Cu3ZnS4 (P3m1)

Cu3ZnS4 was built from Mg3ZnO4 (P3m1; itself made from MgO by substitution) by replacing O by S, then replacing Mg by Cu.

The geometry is from r2SCAN (VASP, 500 eV cutoff) under symmetry constraints. Values from LDA (GPAW) and the machine-learned potential MACE-MPA-0 follow a separate relaxation.

Computing times, on virtual CPUs of a shared server
Method | k-points | One run
r2SCAN (VASP) | 12×12×3 | not given
r2SCAN (GPAW) | 12×12×3 | 73 s on 8 CPUs
LDA (GPAW) | 12×12×3 | 2.1 min on 4 CPUs
MACE-MPA-0 | n/a | under 1 s on 1 CPU
One run is the wall time to compute the 8-atom cell from scratch, at fixed geometry with those k-points, plus any analysis of its bands, orbitals and charges, which differs between methods.

The density of states is a broadened average over interpolated bands, and can be 20% or more from the value at the Fermi level itself. The formation energy's elemental references include the S8 molecule.

The crystal is trigonal (P3m1). Its primitive cell in POSCAR format:
Cu3ZnS4
1.0
3.6712 0 0
-1.8356 3.1794 0
0 0 12.2136
S Cu Zn
4 3 1
Direct
0.3333 0.6667 0.7869
0 0 0.5257
0 0 0.0356
0.6667 0.3333 0.2798
0.3333 0.6667 0.9729
0 0 0.2183
0.6667 0.3333 0.4657
0 0 0.7152

Method | Formation energy (eV/atom) | Volume per atom (Å³) | Bulk modulus (GPa) | Density of states at E_F (states/eV per atom)
r2SCAN | −0.431 | 17.82 | n/a | 0.64
LDA | −0.431 | 16.90 | n/a | 0.60
MACE-MPA-0 | −0.322 | 18.58 | 73 | n/a

It has no band gap in r2SCAN, and the states at the Fermi level are mainly Cu d and S p.

At 0 K, MACE-MPA-0 finds no imaginary vibration in a supercell of 32 atoms.